Computed properties of Pt3TeSe2S3 (Cm)

Pt3TeSe2S3 was built from Pt3TeS5 (Cm; itself made from PtS2 by substitution) by replacing 40% of the S by Se in an ordered pattern.

We optimised the atoms and lattice with plane-wave r2SCAN+D3(BJ) in VASP, keeping the symmetry. For comparison we relaxed it with rev-vdW-DF2 (VASP).

Computing times, on virtual CPUs of a shared Intel Xeon server
Method | k-points | One run
r2SCAN+D3(BJ) (VASP) | 9×9×4 | not given
r2SCAN+D3(BJ) (GPAW) | 9×9×4 | 10 min on 8 CPUs
rev-vdW-DF2 (VASP) | 9×9×4 | not given
TM (VASP) | 9×9×4 | not given
HSE06+D3(BJ) (VASP) | 8×8×4 | not given
One run is the wall time to compute the 9-atom cell from scratch, at fixed geometry with those k-points, plus any analysis of its bands, orbitals and charges, which differs between methods. HSE06+D3(BJ) (VASP) takes its exact exchange from every second k-point along each axis.

The formation energy's elemental references include the S8 molecule. The density of states is a broadened average over interpolated bands, and can be 20% or more from the value at the Fermi level itself.

Monoclinic, Cm (No. 8), with a = 12.066 Å, b = 3.696 Å, c = 8.258 Å, β = 97.2°
S 2a (0.3014, 0, 0.371), 2a (0.9723, 0, 0.688), 2a (0.3690, 0, 0.953)
Se 2a (0.6999, 0, 0.649), 2a (0.6390, 0, 0.034)
Te 2a (0.0128, 0, 0.310)
Pt 2a (0.9981, 0, 0.989), 2a (0.6672, 0, 0.343), 2a (0.3402, 0, 0.664)

Formation energy (eV/atom): r2SCAN+D3(BJ) gives −0.455, rev-vdW-DF2 gives −0.411
Volume per atom (Å³): r2SCAN+D3(BJ) gives 20.29, rev-vdW-DF2 gives 20.04
Density of states within 0.4 eV of E_F (states/eV per atom): r2SCAN+D3(BJ) gives 0.18, rev-vdW-DF2 gives 0.25

It has no band gap in r2SCAN+D3(BJ). The tight-binding model GFN1-xTB has no result, as it relaxes the crystal to another structure.